Relaxed structures: RhCo

Films of RhCo with (11-20) faces were cut to different thicknesses. Each has the bulk's composition, and bare surfaces. The in-plane lattice was held at the bulk's, and all atoms relaxed.

The (11-20) surface of RhCo (P-6m2), 7.8 Å film, spin-polarized, relaxed in PBEsol (VASP):
12
Lattice="4.1347 0 0 0 4.5324 0 0 0 19.5406" pbc="T T F"
Rh 0 2.22 6.503
Co 2.067 0.857 6.79
Co 2.067 3.055 7.808
Rh 0 4.476 7.8
Rh 0 2.24 9.079
Co 2.067 0.75 9.169
Co 2.067 3.016 10.371
Rh 0 4.506 10.462
Co 2.067 0.789 11.733
Rh 0 2.21 11.74
Co 2.067 3.123 12.751
Rh 0 4.486 13.037
